Relaxed structures: NaCa2SbO

In NaCa2SbO, every Sb atom was replaced by P or As. Each began in the structure of NaCa2SbO, and the atoms and the lattice relaxed within its symmetry.

NaCa2SbO (P4/mmm), relaxed in r2SCAN+D3(BJ) (VASP):
{"group": "P4/mmm", "cell": {"a": 4.753, "c": 4.61}, "sites": [["Ca", "2e", 0, 0.5, 0.5], ["Na", "1a", 0, 0, 0], ["O", "1b", 0, 0, 0.5], ["Sb", "1c", 0.5, 0.5, 0]]}

NaCa2SbO (P4/mmm), relaxed in mBEEF (VASP):
{"group": "P4/mmm", "cell": {"a": 4.825, "c": 4.659}, "sites": [["Ca", "2e", 0, 0.5, 0.5], ["Na", "1a", 0, 0, 0], ["O", "1b", 0, 0, 0.5], ["Sb", "1c", 0.5, 0.5, 0]]}

NaCa2SbO (P4/mmm), relaxed in LDA (SIESTA):
{"group": "P4/mmm", "cell": {"a": 4.679, "c": 4.569}, "sites": [["Ca", "2e", 0, 0.5, 0.5], ["Na", "1a", 0, 0, 0], ["O", "1b", 0, 0, 0.5], ["Sb", "1c", 0.5, 0.5, 0]]}

NaCa2PO (P4/mmm), unstable to distortion according to a learned potential, relaxed in PBEsol (Quantum ESPRESSO):
{"group": "P4/mmm", "cell": {"a": 4.594, "c": 4.36}, "sites": [["Ca", "2e", 0, 0.5, 0.5], ["Na", "1a", 0, 0, 0], ["O", "1b", 0, 0, 0.5], ["P", "1c", 0.5, 0.5, 0]]}

NaCa2PO (P4/mmm), unstable to distortion according to a learned potential, relaxed in r2SCAN+D3(BJ) (VASP):
{"group": "P4/mmm", "cell": {"a": 4.612, "c": 4.344}, "sites": [["Ca", "2e", 0, 0.5, 0.5], ["Na", "1a", 0, 0, 0], ["O", "1b", 0, 0, 0.5], ["P", "1c", 0.5, 0.5, 0]]}

NaCa2PO (P4/mmm), unstable to distortion according to a learned potential, relaxed in mBEEF (VASP):
{"group": "P4/mmm", "cell": {"a": 4.678, "c": 4.363}, "sites": [["Ca", "2e", 0, 0.5, 0.5], ["Na", "1a", 0, 0, 0], ["O", "1b", 0, 0, 0.5], ["P", "1c", 0.5, 0.5, 0]]}

NaCa2PO (P4/mmm), unstable to distortion according to a learned potential, relaxed in LDA (SIESTA):
{"group": "P4/mmm", "cell": {"a": 4.553, "c": 4.308}, "sites": [["Ca", "2e", 0, 0.5, 0.5], ["Na", "1a", 0, 0, 0], ["O", "1b", 0, 0, 0.5], ["P", "1c", 0.5, 0.5, 0]]}

NaCa2AsO (P4/mmm), relaxed in PBEsol (Quantum ESPRESSO):
{"group": "P4/mmm", "cell": {"a": 4.633, "c": 4.431}, "sites": [["As", "1c", 0.5, 0.5, 0], ["Ca", "2e", 0, 0.5, 0.5], ["Na", "1a", 0, 0, 0], ["O", "1b", 0, 0, 0.5]]}

NaCa2AsO (P4/mmm), relaxed in r2SCAN+D3(BJ) (VASP):
{"group": "P4/mmm", "cell": {"a": 4.649, "c": 4.412}, "sites": [["As", "1c", 0.5, 0.5, 0], ["Ca", "2e", 0, 0.5, 0.5], ["Na", "1a", 0, 0, 0], ["O", "1b", 0, 0, 0.5]]}

NaCa2AsO (P4/mmm), relaxed in mBEEF (VASP):
{"group": "P4/mmm", "cell": {"a": 4.723, "c": 4.435}, "sites": [["As", "1c", 0.5, 0.5, 0], ["Ca", "2e", 0, 0.5, 0.5], ["Na", "1a", 0, 0, 0], ["O", "1b", 0, 0, 0.5]]}

NaCa2AsO (P4/mmm), relaxed in LDA (SIESTA):
{"group": "P4/mmm", "cell": {"a": 4.589, "c": 4.375}, "sites": [["As", "1c", 0.5, 0.5, 0], ["Ca", "2e", 0, 0.5, 0.5], ["Na", "1a", 0, 0, 0], ["O", "1b", 0, 0, 0.5]]}

NaCa2AsO (P4/mmm), held on the lattice of NaCa2SbO, relaxed in HSE06 (VASP):
{"group": "P4/mmm", "cell": {"a": 4.781, "c": 4.661}, "sites": [["As", "1c", 0.5, 0.5, 0], ["Ca", "2e", 0, 0.5, 0.5], ["Na", "1a", 0, 0, 0], ["O", "1b", 0, 0, 0.5]]}

NaCa2AsO (P4/mmm), held on the lattice of NaCa2SbO, relaxed in PBEsol (Quantum ESPRESSO):
{"group": "P4/mmm", "cell": {"a": 4.729, "c": 4.629}, "sites": [["As", "1c", 0.5, 0.5, 0], ["Ca", "2e", 0, 0.5, 0.5], ["Na", "1a", 0, 0, 0], ["O", "1b", 0, 0, 0.5]]}

NaCa2AsO (P4/mmm), held on the lattice of NaCa2SbO, relaxed in r2SCAN (VASP):
{"group": "P4/mmm", "cell": {"a": 4.784, "c": 4.648}, "sites": [["As", "1c", 0.5, 0.5, 0], ["Ca", "2e", 0, 0.5, 0.5], ["Na", "1a", 0, 0, 0], ["O", "1b", 0, 0, 0.5]]}

NaCa2AsO (P4/mmm), held on the lattice of NaCa2SbO, relaxed in r2SCAN+D3(BJ) (VASP):
{"group": "P4/mmm", "cell": {"a": 4.753, "c": 4.611}, "sites": [["As", "1c", 0.5, 0.5, 0], ["Ca", "2e", 0, 0.5, 0.5], ["Na", "1a", 0, 0, 0], ["O", "1b", 0, 0, 0.5]]}

NaCa2AsO (P4/mmm), held on the lattice of NaCa2SbO, relaxed in mBEEF (VASP):
{"group": "P4/mmm", "cell": {"a": 4.825, "c": 4.66}, "sites": [["As", "1c", 0.5, 0.5, 0], ["Ca", "2e", 0, 0.5, 0.5], ["Na", "1a", 0, 0, 0], ["O", "1b", 0, 0, 0.5]]}

NaCa2AsO (P4/mmm), held on the lattice of NaCa2SbO, relaxed in LDA (SIESTA):
{"group": "P4/mmm", "cell": {"a": 4.679, "c": 4.569}, "sites": [["As", "1c", 0.5, 0.5, 0], ["Ca", "2e", 0, 0.5, 0.5], ["Na", "1a", 0, 0, 0], ["O", "1b", 0, 0, 0.5]]}
